Relaxed structures: Y4Ag4Se3STe4

Shear strain was applied to Y4Ag4Se3STe4 between [001] and [010]. The strain is the decrease of the right angle between them, in hundredths of a radian. Indices refer to the conventional cell of the ordered crystal (Pm). On the hexagonal axes of the simpler crystal in which S and Se aren't told apart, [010] is of the type <11-20>. Only the atoms relaxed in the strained cells.

Y4Ag4Se3STe4 (Pm), relaxed in r2SCAN+D3(BJ)-ATM:
{"group": "Pm", "cell": {"a": 7.904, "b": 4.554, "c": 12.089, "beta": 102.61}, "sites": [["Ag", "1a", 0.1881, 0, 0.5652], ["Ag", "1a", 0.8152, 0, 0.4331], ["Ag", "1b", 0.3066, 0.5, 0.4326], ["Ag", "1b", 0.6887, 0.5, 0.5669], ["S", "1a", 0.6979, 0, 0.0904], ["Se", "1a", 0.3052, 0, 0.9118], ["Se", "1b", 0.1953, 0.5, 0.0903], ["Se", "1b", 0.8037, 0.5, 0.9125], ["Te", "1a", 0.108, 0, 0.3257], ["Te", "1a", 0.8903, 0, 0.6728], ["Te", "1b", 0.3916, 0.5, 0.6722], ["Te", "1b", 0.6089, 0.5, 0.3278], ["Y", "1a", 0.3966, 0, 0.1599], ["Y", "1a", 0.6136, 0, 0.8416], ["Y", "1b", 0.113, 0.5, 0.8377], ["Y", "1b", 0.8771, 0.5, 0.1592]]}

Y4Ag4Se3STe4 (Pm), +1.8% shear strain between [001] and [010], relaxed in HSE06:
16
Lattice="-0.0412 -4.5915 -0.0001 -1.7544 -0.0158 -7.7778 12.0547 0.1089 0.0157" pbc="T T T"
Te 6.509 -4.503 -6.913
Y 0.348 -2.314 -6.817
Ag 3.748 -0.004 -6.33
Se 9.562 -2.196 -6.236
Ag 5.651 -2.207 -5.35
S -0.135 -0.014 -5.426
Y 9.05 -4.487 -4.762
Te 2.861 -2.3 -4.734
Y 1.218 -0.013 -3.083
Te 7.397 -2.206 -3.033
Se 10.409 -4.484 -2.357
Ag 4.611 -2.28 -2.374
Ag 6.487 -4.507 -1.459
Se 0.728 -2.303 -1.519
Y 9.89 -2.182 -0.869
Te 3.738 0.012 -0.835

Y4Ag4Se3STe4 (Pm), +1.8% shear strain between [001] and [010], relaxed in PBEsol:
16
Lattice="-0.0407 -4.5207 0 -1.7228 -0.0155 -7.6507 11.9072 0.1072 -0.0004" pbc="T T T"
Te 6.419 -4.42 -6.803
Y 0.383 -2.279 -6.712
Se 9.464 -2.162 -6.153
Ag 3.71 -0.02 -6.236
Ag 5.587 -2.155 -5.273
S -0.136 -0.015 -5.341
Y 8.917 -4.418 -4.69
Te 2.856 -2.278 -4.663
Te 7.299 -2.166 -2.989
Y 1.236 -0.017 -3.045
Se 10.3 -4.411 -2.331
Ag 4.574 -2.251 -2.345
Se 0.712 -2.27 -1.493
Ag 6.398 -4.433 -1.437
Y 9.736 -2.143 -0.86
Te 3.698 0.006 -0.838

Y4Ag4Se3STe4 (Pm), +1.8% shear strain between [001] and [010], relaxed in r2SCAN:
16
Lattice="-0.0415 -4.578 0.0001 -1.7472 -0.0157 -7.7515 12.1459 0.1085 -0.0161" pbc="T T T"
Te 6.574 -4.482 -6.908
Y 0.373 -2.309 -6.801
Ag 3.832 -0.012 -6.333
Se 9.655 -2.189 -6.242
S -0.118 -0.015 -5.413
Ag 5.665 -2.192 -5.34
Y 9.117 -4.473 -4.771
Te 2.897 -2.301 -4.73
Y 1.24 -0.015 -3.078
Te 7.459 -2.193 -3.042
Se 10.496 -4.468 -2.38
Ag 4.695 -2.279 -2.389
Ag 6.498 -4.489 -1.462
Se 0.738 -2.298 -1.517
Y 9.964 -2.173 -0.89
Te 3.77 0.006 -0.845

Y4Ag4Se3STe4 (Pm), +1.8% shear strain between [001] and [010], relaxed in r2SCAN+D3(BJ)-ATM:
16
Lattice="-0.0413 -4.5541 0.0001 -1.7382 -0.0156 -7.7108 12.0899 0.108 -0.0175" pbc="T T T"
Te 6.544 -4.458 -6.873
Y 0.38 -2.296 -6.768
Ag 3.813 -0.011 -6.3
Se 9.615 -2.178 -6.212
S -0.12 -0.015 -5.384
Ag 5.642 -2.181 -5.313
Y 9.067 -4.45 -4.745
Te 2.886 -2.289 -4.705
Y 1.244 -0.014 -3.063
Te 7.426 -2.181 -3.027
Se 10.452 -4.445 -2.369
Ag 4.672 -2.266 -2.379
Ag 6.469 -4.466 -1.454
Se 0.731 -2.286 -1.508
Y 9.91 -2.162 -0.884
Te 3.751 0.006 -0.843

Y4Ag4Se3STe4 (Pm), +3.6% shear strain between [001] and [010], relaxed in HSE06:
16
Lattice="-0.0824 -4.5915 -0.0001 -1.7544 -0.0315 -7.7778 12.0547 0.2177 0.0157" pbc="T T T"
Te 6.464 -4.414 -6.906
Y 0.327 -2.334 -6.82
Ag 3.737 -0.01 -6.339
Se 9.541 -2.095 -6.235
S -0.135 -0.028 -5.428
Ag 5.643 -2.117 -5.339
Y 9.01 -4.381 -4.76
Te 2.843 -2.306 -4.741
Y 1.217 -0.026 -3.085
Te 7.375 -2.114 -3.025
Se 10.368 -4.375 -2.355
Ag 4.58 -2.268 -2.387
Se 0.707 -2.312 -1.521
Ag 6.456 -4.418 -1.449
Y 9.87 -2.068 -0.867
Te 3.74 0.024 -0.842

Y4Ag4Se3STe4 (Pm), +3.6% shear strain between [001] and [010], relaxed in PBEsol (doubtful: the result may have an error that comes from the set-up or the analysis):
16
Lattice="-0.0814 -4.5207 0 -1.7228 -0.031 -7.6507 11.9072 0.2143 -0.0004" pbc="T T T"
Te 6.37 -4.314 -6.788
Y 0.363 -2.3 -6.717
Ag 3.687 -0.051 -6.258
Se 9.445 -2.063 -6.148
S -0.137 -0.03 -5.346
Ag 5.59 -2.041 -5.245
Y 8.874 -4.314 -4.685
Te 2.842 -2.301 -4.68
Y 1.235 -0.036 -3.051
Te 7.279 -2.067 -2.97
Ag 4.54 -2.248 -2.368
Se 10.26 -4.299 -2.327
Se 0.69 -2.282 -1.497
Ag 6.369 -4.337 -1.419
Y 9.717 -2.025 -0.853
Te 3.698 0.008 -0.857

Y4Ag4Se3STe4 (Pm), +3.6% shear strain between [001] and [010], relaxed in r2SCAN:
16
Lattice="-0.083 -4.578 0.0001 -1.7472 -0.0314 -7.7515 12.1459 0.2171 -0.0161" pbc="T T T"
Te 6.528 -4.385 -6.897
Y 0.352 -2.33 -6.805
Ag 3.817 -0.029 -6.351
Se 9.636 -2.087 -6.239
S -0.119 -0.031 -5.416
Ag 5.661 -2.091 -5.318
Y 9.076 -4.366 -4.767
Te 2.88 -2.315 -4.742
Y 1.24 -0.031 -3.082
Te 7.437 -2.094 -3.03
Se 10.456 -4.359 -2.377
Ag 4.661 -2.274 -2.409
Se 0.715 -2.308 -1.52
Ag 6.469 -4.393 -1.444
Y 9.944 -2.058 -0.886
Te 3.772 0.01 -0.858

Y4Ag4Se3STe4 (Pm), +3.6% shear strain between [001] and [010], relaxed in r2SCAN+D3(BJ)-ATM:
16
Lattice="-0.0826 -4.5541 0.0001 -1.7382 -0.0312 -7.7108 12.0899 0.2159 -0.0175" pbc="T T T"
Te 6.498 -4.359 -6.861
Y 0.359 -2.317 -6.772
Ag 3.796 -0.03 -6.317
Se 9.595 -2.077 -6.208
S -0.119 -0.03 -5.388
Ag 5.639 -2.079 -5.29
Y 9.026 -4.345 -4.741
Te 2.869 -2.305 -4.718
Y 1.243 -0.03 -3.067
Te 7.405 -2.082 -3.013
Se 10.412 -4.336 -2.365
Ag 4.638 -2.261 -2.399
Se 0.71 -2.295 -1.511
Ag 6.441 -4.371 -1.438
Y 9.89 -2.047 -0.88
Te 3.752 0.009 -0.856

Y4Ag4Se3STe4 (Pm), +5.4% shear strain between [001] and [010], relaxed in HSE06:
16
Lattice="-0.1236 -4.5915 -0.0002 -1.7544 -0.0473 -7.7778 12.0547 0.3266 0.0157" pbc="T T T"
Te 6.417 -4.325 -6.895
Y 0.306 -2.355 -6.823
Ag 3.719 -0.019 -6.355
Se 9.522 -1.993 -6.231
S -0.135 -0.043 -5.431
Ag 5.641 -2.025 -5.32
Y 8.969 -4.274 -4.757
Te 2.828 -2.312 -4.753
Y 1.217 -0.04 -3.089
Te 7.352 -2.019 -3.012
Se 10.327 -4.267 -2.353
Ag 4.543 -2.26 -2.406
Se 0.685 -2.32 -1.523
Ag 6.429 -4.323 -1.433
Y 9.85 -1.955 -0.862
Te 3.744 0.032 -0.855

Y4Ag4Se3STe4 (Pm), +5.4% shear strain between [001] and [010], relaxed in PBEsol (doubtful: the result may have an error that comes from the set-up or the analysis):
16
Lattice="-0.1221 -4.5207 0 -1.7228 -0.0465 -7.6507 11.9072 0.3215 -0.0004" pbc="T T T"
Te 6.322 -4.212 -6.766
Y 0.342 -2.322 -6.725
Ag 3.661 -0.078 -6.284
Se 9.426 -1.96 -6.141
S -0.137 -0.047 -5.351
Ag 5.596 -1.933 -5.215
Y 8.833 -4.206 -4.678
Te 2.829 -2.321 -4.703
Y 1.235 -0.054 -3.059
Te 7.256 -1.964 -2.945
Ag 4.496 -2.253 -2.4
Se 10.221 -4.189 -2.322
Se 0.668 -2.294 -1.502
Ag 6.35 -4.23 -1.392
Te 3.703 0.007 -0.88
Y 9.697 -1.908 -0.845

Y4Ag4Se3STe4 (Pm), +5.4% shear strain between [001] and [010], relaxed in r2SCAN:
16
Lattice="-0.1245 -4.578 0.0002 -1.7472 -0.0471 -7.7515 12.1459 0.3256 -0.0161" pbc="T T T"
Te 6.48 -4.288 -6.881
Y 0.331 -2.353 -6.811
Ag 3.795 -0.048 -6.373
Se 9.616 -1.984 -6.235
S -0.119 -0.047 -5.42
Ag 5.664 -1.99 -5.292
Y 9.034 -4.257 -4.762
Te 2.865 -2.329 -4.758
Y 1.24 -0.047 -3.087
Te 7.413 -1.992 -3.012
Se 10.415 -4.249 -2.373
Ag 4.618 -2.275 -2.437
Se 0.694 -2.318 -1.524
Ag 6.447 -4.288 -1.421
Y 9.923 -1.942 -0.88
Te 3.777 0.011 -0.875

Y4Ag4Se3STe4 (Pm), +5.4% shear strain between [001] and [010], relaxed in r2SCAN+D3(BJ)-ATM:
16
Lattice="-0.1239 -4.5541 0.0002 -1.7382 -0.0469 -7.7108 12.0899 0.3239 -0.0175" pbc="T T T"
Te 6.45 -4.262 -6.844
Y 0.337 -2.339 -6.779
Ag 3.774 -0.05 -6.34
Se 9.575 -1.975 -6.203
S -0.119 -0.046 -5.392
Ag 5.642 -1.978 -5.263
Y 8.985 -4.236 -4.735
Te 2.854 -2.32 -4.736
Y 1.243 -0.046 -3.073
Te 7.381 -1.98 -2.994
Se 10.371 -4.227 -2.361
Ag 4.595 -2.263 -2.428
Se 0.688 -2.306 -1.516
Ag 6.42 -4.265 -1.413
Y 9.87 -1.932 -0.873
Te 3.757 0.009 -0.875
